Relaxed structures: VW

Films of VW with (100) faces were cut to different thicknesses. Each has the bulk's composition, and bare surfaces. The in-plane lattice was held at the bulk's, and all atoms relaxed.

VW (Cmmm), relaxed in PBEsol:
{"group": "Cmmm", "cell": {"a": 3.066, "b": 4.401, "c": 4.25}, "sites": [["V", "2a", 0, 0, 0], ["W", "2c", 0, 0.5, 0.5]]}

The (100) surface of VW (Cmmm), 4.6 Å film, relaxed in PBEsol:
6
Lattice="4.2504 0 0 0 4.4007 0 0 0 16.0681" pbc="T T F"
W 2.125 0 6.676
V 0 2.2 6.71
V 0 0 8.034
W 2.125 2.2 8.034
W 2.125 0 9.392
V 0 2.2 9.358

The (100) surface of VW (Cmmm), 7.7 Å film, spin-polarized, relaxed in PBEsol:
10
Lattice="4.2504 0 0 0 4.4007 0 0 0 19.1362" pbc="T T F"
W 2.125 0 6.64
V 0 2.2 6.633
V 0 0 7.999
W 2.125 2.2 8.011
W 2.125 0 9.568
V 0 2.2 9.568
V 0 0 11.137
W 2.125 2.2 11.125
W 2.125 0 12.496
V 0 2.2 12.503

The (100) surface of VW (Cmmm), 10.7 Å film, spin-polarized, relaxed in PBEsol:
14
Lattice="4.2504 0 0 0 4.4007 0 0 0 22.2043" pbc="T T F"
W 2.125 0 6.623
V 0 2.2 6.614
V 0 0 8.016
W 2.125 2.2 8.011
W 2.125 0 9.578
V 0 2.2 9.568
V 0 0 11.102
W 2.125 2.2 11.102
W 2.125 0 12.626
V 0 2.2 12.637
V 0 0 14.189
W 2.125 2.2 14.193
W 2.125 0 15.581
V 0 2.2 15.59

The (100) surface of VW (Cmmm), 13.8 Å film, spin-polarized, relaxed in PBEsol:
18
Lattice="4.2504 0 0 0 4.4007 0 0 0 25.2724" pbc="T T F"
W 2.125 0 6.628
V 0 2.2 6.625
V 0 0 8.018
W 2.125 2.2 8.011
W 2.125 0 9.58
V 0 2.2 9.562
V 0 0 11.12
W 2.125 2.2 11.104
W 2.125 0 12.636
V 0 2.2 12.636
V 0 0 14.153
W 2.125 2.2 14.169
W 2.125 0 15.692
V 0 2.2 15.71
V 0 0 17.254
W 2.125 2.2 17.262
W 2.125 0 18.645
V 0 2.2 18.647
